Relaxed structures: MnNi3

Films of MnNi3 with (111) faces were cut to different thicknesses. Each has the bulk's composition, and bare surfaces. The in-plane lattice was held at the bulk's, and all atoms relaxed.

The (111) surface of MnNi3 (Pm-3m), 4.0 Å film, spin-polarized, relaxed in PBEsol (VASP):
8
Lattice="4.9565 0 0 -2.4782 4.2924 0 0 0 15.0235" pbc="T T F"
Mn 2.478 1.431 6.398
Ni 0 1.45 6.559
Ni -1.223 3.568 6.559
Ni 1.223 3.568 6.559
Ni 1.255 0.725 8.464
Ni 3.701 0.725 8.464
Ni 2.478 2.843 8.464
Mn 0 2.862 8.625

The (111) surface of MnNi3 (Pm-3m), 6.1 Å film, spin-polarized, relaxed in PBEsol (VASP):
12
Lattice="4.9565 0 0 -2.4782 4.2924 0 0 0 17.0471" pbc="T T F"
Ni 0 1.433 6.54
Mn 2.478 1.431 6.454
Ni -1.237 3.576 6.54
Ni 1.237 3.576 6.54
Ni 1.239 0.715 8.524
Ni 3.717 0.715 8.524
Mn 0 2.862 8.524
Ni 2.478 2.862 8.524
Ni -1.237 2.147 10.507
Ni 1.237 2.147 10.507
Ni 0 4.291 10.507
Mn 0 0 10.593

The (111) surface of MnNi3 (Pm-3m), 8.1 Å film, spin-polarized, relaxed in PBEsol (VASP):
16
Lattice="4.9565 0 0 -2.4782 4.2924 0 0 0 19.0706" pbc="T T F"
Mn 2.478 1.431 6.44
Ni 0 1.43 6.547
Ni -1.24 3.578 6.547
Ni 1.24 3.578 6.547
Ni 1.247 0.72 8.521
Ni 3.71 0.72 8.521
Mn 0 2.862 8.53
Ni 2.478 2.853 8.521
Mn 0 0 10.541
Ni 2.478 0.009 10.55
Ni 1.247 2.142 10.55
Ni 3.71 2.142 10.55
Ni 0 1.432 12.524
Ni -1.238 3.576 12.524
Ni 1.238 3.576 12.524
Mn 2.478 1.431 12.631
